Ta3W2Ru (Cmm2)

Ta3W2Ru was built from Ta3W2Mo (Cmm2; itself made from W by substitution) by replacing Mo by Ru.

Method
The geometry is from r2SCAN (500 eV cutoff) under symmetry constraints. Values from the hybrid HSE06 follow a separate relaxation.

Computing times, on virtual CPUs of a shared AMD EPYC server
Method | k-points | One run
r2SCAN | 13×13×3 | 78 s on 1 CPU
r2SCAN+rVV10 | 13×13×3 | 56 s on 1 CPU
HSE06 | 11×11×3 | 70 s on 4 CPUs
HISS | 11×11×3 | 78 s on 4 CPUs
One run is the wall time to compute the 6-atom cell from scratch, at fixed geometry with those k-points, plus any analysis of its bands, orbitals and charges, which differs between methods.

The plasma energy is the unscreened one, from the bands' slopes on the Fermi surface, which was sampled on a fine grid of its own, and not on the k-mesh. It is not the plasmon's energy, which is shifted by transitions between bands. Among metals that have been measured, Drude fits to optical data mostly come within 10% of such values for simple and noble metals. They are up to about 40% lower for transition metals and their compounds, and lower still for strongly correlated ones. The mean over directions is a root mean square. Spin-orbit coupling can matter with Ta and W: in tests on metals with 5d elements, it lowered the plasma energy by 5% typically and 17% at most. The product ρλ of resistivity and mean free path follows from the Fermi surface alone, which was sampled on a fine grid of its own, and not on the k-mesh. It assumes one mean free path λ for all electrons, and gives neither ρ nor λ by itself. The smaller it is, the less resistivity a thin film's or wire's surfaces add. As a guide to real films it is rough: among metals that have been measured, fits to resistivity against thickness match it for some, and are larger for most, at times tenfold. The mean over directions is a harmonic one. Spin-orbit coupling can matter with Ta and W: in tests on W and Pt, it raised ρλ by 10 to 25%. HSE06 tends to make a metal's bands too wide and its moments too large, so a GGA is often nearer to measurement.

Structure
The crystal is orthorhombic (Cmm2). Its primitive cell in extended XYZ format, in Å:
6
Lattice="1.606 -2.3115 0 1.606 2.3115 0 0 0 13.3089" pbc="T T T"
Ru 1.606 0 6.636
Ta 0 0 4.497
Ta 0 0 8.742
Ta 1.606 0 11.098
W 0 0 0.065
W 1.606 0 2.235

Properties
Method | Formation energy (eV/atom) | Volume per atom (Å³) | Drude plasma energy (mean over directions), in eV | Resistivity times mean free path, ρλ (mean over directions), in 10⁻¹⁶ Ω m²
r2SCAN | −0.087 | 16.47 | 5.37 | 10.04
HSE06 | −0.109 | 16.42 | n/a | n/a

It has no band gap in r2SCAN, and the states at the Fermi level are mainly Ta d and Ru d. It has none in HSE06 or HISS either.

Stability
At 0 K, PBEsol in a DFT program finds an imaginary vibration in a supercell of 300 atoms, which may only come from too few k-points.